Relaxed structures: TaNbC2

The Nb and Ta atoms of TaNbC2 were arranged in different patterns on the sites that they share. All patterns used one cell of 12 atoms with 6 of these sites, and the atoms and the lattice relaxed.

TaNbC2 (P-3m1), relaxed in PBE (VASP):
{"group": "P-3m1", "cell": {"a": 3.169, "c": 15.518}, "sites": [["C", "2c", 0, 0, 0.2511], ["C", "2d", "1/3", "2/3", 0.4166], ["C", "2d", "1/3", "2/3", 0.9167], ["Nb", "1a", 0, 0, 0], ["Nb", "2d", "1/3", "2/3", 0.1666], ["Ta", "1b", 0, 0, 0.5], ["Ta", "2d", "1/3", "2/3", 0.6668]]}
